Relaxed structures: Mg2CdHgTe4

Films of Mg2CdHgTe4 with (11-20) faces were cut to different thicknesses. Each has the bulk's composition, and bare surfaces. Indices refer to the conventional cell of the ordered crystal (P3m1). The in-plane lattice was held at the bulk's, and all atoms relaxed.

Mg2CdHgTe4 (P3m1), relaxed in HSE06:
{"group": "P3m1", "cell": {"a": 4.611, "c": 15.029}, "sites": [["Cd", "1b", "1/3", "2/3", 0.0022], ["Hg", "1c", "2/3", "1/3", 0.7489], ["Mg", "1b", "1/3", "2/3", 0.4967], ["Mg", "1c", "2/3", "1/3", 0.2509], ["Te", "1b", "1/3", "2/3", 0.1918], ["Te", "1b", "1/3", "2/3", 0.6839], ["Te", "1c", "2/3", "1/3", 0.4376], ["Te", "1c", "2/3", "1/3", 0.938]]}

The (11-20) surface of Mg2CdHgTe4 (P3m1), 4.6 Å film, relaxed in HSE06:
16
Lattice="15.0269 0 0 0 7.9867 0 0 0 15.2899" pbc="T T F"
Te 4.864 1.31 6.231
Te 1.092 6.737 6.24
Te 12.309 1.344 6.309
Te 8.581 6.599 6.32
Mg 7.371 0.872 7.256
Cd 14.889 1.012 7.29
Hg 3.656 6.994 7.267
Mg 11.102 7.08 7.272
Hg 3.656 3 8.023
Mg 11.102 3.087 8.018
Mg 7.371 4.865 8.034
Cd 14.889 5.005 8
Te 8.581 2.606 8.97
Te 1.092 2.743 9.05
Te 12.309 5.337 8.981
Te 4.864 5.304 9.059

The (11-20) surface of Mg2CdHgTe4 (P3m1), 4.6 Å film, relaxed in PBEsol:
16
Lattice="14.9199 0 0 0 7.9324 0 0 0 15.2899" pbc="T T F"
Te 4.828 1.294 6.223
Te 1.078 6.728 6.25
Te 12.23 1.334 6.278
Te 8.528 6.527 6.287
Mg 7.319 0.831 7.282
Cd 14.774 1.035 7.307
Hg 3.627 6.945 7.287
Mg 11.025 7.036 7.293
Hg 3.627 2.978 8.003
Mg 11.025 3.07 7.997
Mg 7.319 4.797 8.008
Cd 14.774 5.002 7.983
Te 8.528 2.56 9.003
Te 1.078 2.762 9.04
Te 12.23 5.3 9.012
Te 4.828 5.26 9.067

The (11-20) surface of Mg2CdHgTe4 (P3m1), 4.6 Å film, relaxed in r2SCAN:
16
Lattice="15.0453 0 0 0 7.9858 0 0 0 15.2899" pbc="T T F"
Te 4.868 1.317 6.211
Te 1.094 6.739 6.229
Te 12.333 1.343 6.314
Te 8.589 6.594 6.325
Mg 7.371 0.868 7.254
Cd 14.912 1.009 7.303
Hg 3.659 6.995 7.276
Mg 11.116 7.078 7.27
Hg 3.659 3.002 8.014
Mg 11.116 3.085 8.02
Mg 7.371 4.861 8.036
Cd 14.912 5.002 7.987
Te 8.589 2.602 8.965
Te 12.333 5.336 8.976
Te 1.094 2.746 9.061
Te 4.868 5.309 9.079

The (11-20) surface of Mg2CdHgTe4 (P3m1), 6.9 Å film, relaxed in HSE06:
24
Lattice="15.0269 0 0 0 7.9867 0 0 0 17.5798" pbc="T T F"
Te 4.777 1.522 6.276
Te 0.967 6.489 6.308
Te 12.184 1.473 6.358
Te 8.482 6.495 6.354
Mg 7.367 0.912 6.929
Mg 11.072 7.048 6.948
Hg 3.567 7.122 6.941
Cd 14.815 0.916 6.974
Te 1.089 2.63 8.79
Hg 4.078 2.563 8.79
Te 8.535 2.62 8.79
Mg 11.411 2.612 8.79
Te 12.27 5.343 8.79
Cd 0.178 5.367 8.79
Te 4.841 5.379 8.79
Mg 7.7 5.372 8.79
Cd 14.815 0.916 10.606
Mg 11.072 7.048 10.631
Hg 3.567 7.122 10.639
Mg 7.367 0.912 10.651
Te 12.184 1.473 11.222
Te 8.482 6.495 11.226
Te 4.777 1.522 11.304
Te 0.967 6.489 11.272

The (11-20) surface of Mg2CdHgTe4 (P3m1), 6.9 Å film, relaxed in PBEsol:
24
Lattice="14.9199 0 0 0 7.9324 0 0 0 17.5798" pbc="T T F"
Te 4.716 1.523 6.278
Te 12.12 1.482 6.349
Te 8.416 6.424 6.336
Te 0.958 6.452 6.331
Mg 7.293 0.883 6.951
Cd 14.71 0.903 7.037
Mg 10.992 7.018 6.965
Hg 3.544 7.077 6.999
Hg 4.027 2.525 8.79
Te 1.085 2.65 8.79
Te 8.489 2.59 8.79
Mg 11.355 2.577 8.79
Te 4.819 5.317 8.79
Mg 7.678 5.336 8.79
Te 12.193 5.303 8.79
Cd 0.164 5.365 8.79
Cd 14.71 0.903 10.543
Mg 7.293 0.883 10.629
Mg 10.992 7.018 10.615
Hg 3.544 7.077 10.58
Te 12.12 1.482 11.231
Te 8.416 6.424 11.244
Te 0.958 6.452 11.249
Te 4.716 1.523 11.301

The (11-20) surface of Mg2CdHgTe4 (P3m1), 6.9 Å film, relaxed in r2SCAN:
24
Lattice="15.0453 0 0 0 7.9858 0 0 0 17.5798" pbc="T T F"
Te 4.784 1.533 6.253
Te 0.964 6.492 6.306
Te 12.201 1.47 6.361
Te 8.492 6.494 6.352
Mg 7.373 0.912 6.923
Mg 11.088 7.042 6.946
Cd 14.826 0.91 7.008
Hg 3.563 7.136 6.964
Hg 4.109 2.527 8.79
Te 1.105 2.638 8.79
Te 8.539 2.619 8.79
Mg 11.419 2.613 8.79
Te 12.29 5.339 8.79
Cd 0.184 5.375 8.79
Te 4.849 5.372 8.79
Mg 7.705 5.371 8.79
Cd 14.826 0.91 10.572
Mg 11.088 7.042 10.634
Hg 3.563 7.136 10.616
Mg 7.373 0.912 10.657
Te 12.201 1.47 11.219
Te 8.492 6.494 11.227
Te 4.784 1.533 11.327
Te 0.964 6.492 11.274

The (11-20) surface of Mg2CdHgTe4 (P3m1), 9.2 Å film, relaxed in HSE06:
32
Lattice="15.0269 0 0 0 7.9867 0 0 0 19.8697" pbc="T T F"
Te 4.774 1.459 6.236
Te 12.172 1.432 6.316
Te 0.962 6.541 6.255
Te 8.468 6.545 6.317
Hg 3.542 7.108 7.026
Mg 7.302 0.879 7.107
Cd 14.772 0.902 7.069
Mg 11.008 7.09 7.108
Hg 3.925 2.628 8.622
Mg 7.655 5.325 8.648
Mg 11.375 2.65 8.66
Cd 0.11 5.355 8.651
Te 1.034 2.653 8.831
Te 4.82 5.354 8.824
Te 8.535 2.638 8.857
Te 12.248 5.334 8.852
Te 12.248 1.341 11.018
Te 4.82 1.36 11.046
Te 1.034 6.647 11.038
Te 8.535 6.632 11.012
Mg 7.655 1.331 11.222
Cd 0.11 1.362 11.219
Hg 3.925 6.621 11.248
Mg 11.375 6.643 11.21
Hg 3.542 3.115 12.844
Mg 11.008 3.097 12.762
Mg 7.302 4.872 12.763
Cd 14.772 4.895 12.8
Te 0.962 2.548 13.614
Te 8.468 2.552 13.553
Te 12.172 5.425 13.553
Te 4.774 5.452 13.634

The (11-20) surface of Mg2CdHgTe4 (P3m1), 9.2 Å film, relaxed in PBEsol:
32
Lattice="14.9199 0 0 0 7.9324 0 0 0 19.8697" pbc="T T F"
Te 12.104 1.426 6.304
Te 4.72 1.463 6.251
Te 0.954 6.503 6.297
Te 8.401 6.489 6.302
Cd 14.658 0.886 7.135
Hg 3.516 7.073 7.088
Mg 7.217 0.839 7.174
Mg 10.912 7.068 7.164
Hg 3.884 2.598 8.643
Mg 7.618 5.282 8.639
Mg 11.321 2.623 8.651
Cd 0.11 5.342 8.676
Te 1.024 2.659 8.841
Te 4.789 5.303 8.84
Te 8.492 2.612 8.877
Te 12.179 5.294 8.868
Te 4.789 1.337 11.03
Te 12.179 1.328 11.001
Te 1.024 6.625 11.028
Te 8.492 6.578 10.992
Mg 7.618 1.316 11.23
Cd 0.11 1.376 11.194
Hg 3.884 6.564 11.227
Mg 11.321 6.589 11.219
Mg 10.912 3.102 12.706
Mg 7.217 4.806 12.696
Cd 14.658 4.852 12.734
Hg 3.516 3.107 12.782
Te 0.954 2.537 13.573
Te 8.401 2.522 13.568
Te 4.72 5.429 13.618
Te 12.104 5.392 13.566

The (11-20) surface of Mg2CdHgTe4 (P3m1), 9.2 Å film, relaxed in r2SCAN:
32
Lattice="15.0453 0 0 0 7.9858 0 0 0 19.8697" pbc="T T F"
Te 4.777 1.472 6.214
Te 12.194 1.43 6.32
Te 0.961 6.541 6.254
Te 8.475 6.544 6.318
Hg 3.538 7.128 7.045
Mg 7.303 0.881 7.098
Cd 14.783 0.888 7.103
Mg 11.021 7.086 7.101
Hg 3.937 2.603 8.627
Mg 11.39 2.648 8.664
Mg 7.667 5.324 8.653
Cd 0.113 5.366 8.656
Te 8.545 2.637 8.849
Te 1.038 2.661 8.833
Te 4.832 5.346 8.818
Te 12.266 5.333 8.847
Te 12.266 1.34 11.023
Te 8.545 6.629 11.021
Te 1.038 6.654 11.036
Te 4.832 1.353 11.052
Mg 7.667 1.331 11.216
Cd 0.113 1.373 11.214
Hg 3.937 6.596 11.243
Mg 11.39 6.641 11.206
Hg 3.538 3.135 12.825
Mg 11.021 3.093 12.769
Mg 7.303 4.874 12.771
Cd 14.783 4.881 12.766
Te 12.194 5.422 13.55
Te 0.961 2.548 13.615
Te 8.475 2.551 13.552
Te 4.777 5.465 13.656

The (11-20) surface of Mg2CdHgTe4 (P3m1), 11.4 Å film, relaxed in HSE06:
40
Lattice="15.0269 0 0 0 7.9867 0 0 0 22.1596" pbc="T T F"
Te 4.743 1.48 6.244
Te 12.14 1.451 6.347
Te 0.93 6.516 6.268
Te 8.433 6.523 6.351
Cd 14.747 0.892 7.026
Hg 3.513 7.119 6.977
Mg 7.281 0.883 7.056
Mg 10.985 7.088 7.065
Hg 3.918 2.616 8.668
Mg 11.358 2.639 8.722
Mg 7.64 5.343 8.722
Cd 0.094 5.356 8.693
Te 1.027 2.659 8.76
Te 8.523 2.655 8.781
Te 4.807 5.344 8.752
Te 12.237 5.321 8.783
Cd 0.071 1.349 11.08
Mg 7.641 1.335 11.08
Te 12.225 1.339 11.08
Te 4.816 1.361 11.08
Te 1 6.638 11.08
Te 8.527 6.643 11.08
Mg 11.353 6.644 11.08
Hg 3.861 6.65 11.08
Mg 11.358 2.639 13.438
Te 1.027 2.659 13.399
Te 8.523 2.655 13.379
Te 4.807 5.344 13.407
Mg 7.64 5.343 13.438
Te 12.237 5.321 13.377
Hg 3.918 2.616 13.492
Cd 0.094 5.356 13.466
Mg 7.281 0.883 15.104
Cd 14.747 0.892 15.134
Mg 10.985 7.088 15.095
Hg 3.513 7.119 15.182
Te 12.14 1.451 15.813
Te 8.433 6.523 15.809
Te 4.743 1.48 15.916
Te 0.93 6.516 15.891

The (11-20) surface of Mg2CdHgTe4 (P3m1), 11.4 Å film, relaxed in PBEsol:
40
Lattice="14.9199 0 0 0 7.9324 0 0 0 22.1596" pbc="T T F"
Te 4.676 1.486 6.266
Te 12.074 1.455 6.347
Te 0.921 6.475 6.319
Te 8.36 6.459 6.347
Mg 7.19 0.845 7.113
Cd 14.635 0.872 7.108
Hg 3.487 7.08 7.052
Mg 10.888 7.069 7.113
Hg 3.871 2.587 8.695
Mg 11.303 2.612 8.728
Cd 0.095 5.339 8.725
Mg 7.6 5.304 8.731
Te 8.478 2.631 8.783
Te 1.012 2.66 8.791
Te 4.774 5.294 8.779
Te 12.167 5.283 8.787
Cd 0.076 1.339 11.08
Mg 7.605 1.333 11.08
Te 12.156 1.325 11.08
Te 4.783 1.353 11.08
Te 0.999 6.603 11.08
Hg 3.839 6.613 11.08
Te 8.476 6.595 11.08
Mg 11.291 6.588 11.08
Te 8.478 2.631 13.377
Mg 11.303 2.612 13.431
Te 1.012 2.66 13.368
Cd 0.095 5.339 13.435
Te 4.774 5.294 13.381
Mg 7.6 5.304 13.428
Te 12.167 5.283 13.372
Hg 3.871 2.587 13.465
Mg 7.19 0.845 15.047
Mg 10.888 7.069 15.047
Cd 14.635 0.872 15.052
Hg 3.487 7.08 15.108
Te 12.074 1.455 15.813
Te 0.921 6.475 15.84
Te 8.36 6.459 15.813
Te 4.676 1.486 15.893

The (11-20) surface of Mg2CdHgTe4 (P3m1), 11.4 Å film, relaxed in r2SCAN:
40
Lattice="15.0453 0 0 0 7.9858 0 0 0 22.1596" pbc="T T F"
Te 4.747 1.492 6.222
Te 12.159 1.448 6.348
Te 0.93 6.515 6.268
Te 8.44 6.524 6.35
Hg 3.511 7.137 6.999
Mg 7.283 0.886 7.052
Cd 14.757 0.877 7.06
Mg 10.996 7.084 7.061
Hg 3.925 2.599 8.665
Mg 11.372 2.64 8.721
Mg 7.649 5.342 8.723
Cd 0.097 5.363 8.695
Te 1.029 2.664 8.763
Te 8.533 2.655 8.777
Te 4.817 5.339 8.751
Te 12.257 5.32 8.78
Mg 7.659 1.334 11.08
Te 12.24 1.34 11.08
Cd 0.068 1.355 11.08
Te 4.831 1.357 11.08
Te 0.998 6.643 11.08
Hg 3.863 6.643 11.08
Te 8.542 6.639 11.08
Mg 11.371 6.641 11.08
Mg 11.372 2.64 13.438
Te 1.029 2.664 13.396
Te 8.533 2.655 13.383
Te 4.817 5.339 13.409
Mg 7.649 5.342 13.436
Te 12.257 5.32 13.38
Hg 3.925 2.599 13.495
Cd 0.097 5.363 13.464
Mg 7.283 0.886 15.108
Cd 14.757 0.877 15.1
Mg 10.996 7.084 15.098
Hg 3.511 7.137 15.16
Te 12.159 1.448 15.812
Te 8.44 6.524 15.81
Te 4.747 1.492 15.938
Te 0.93 6.515 15.892
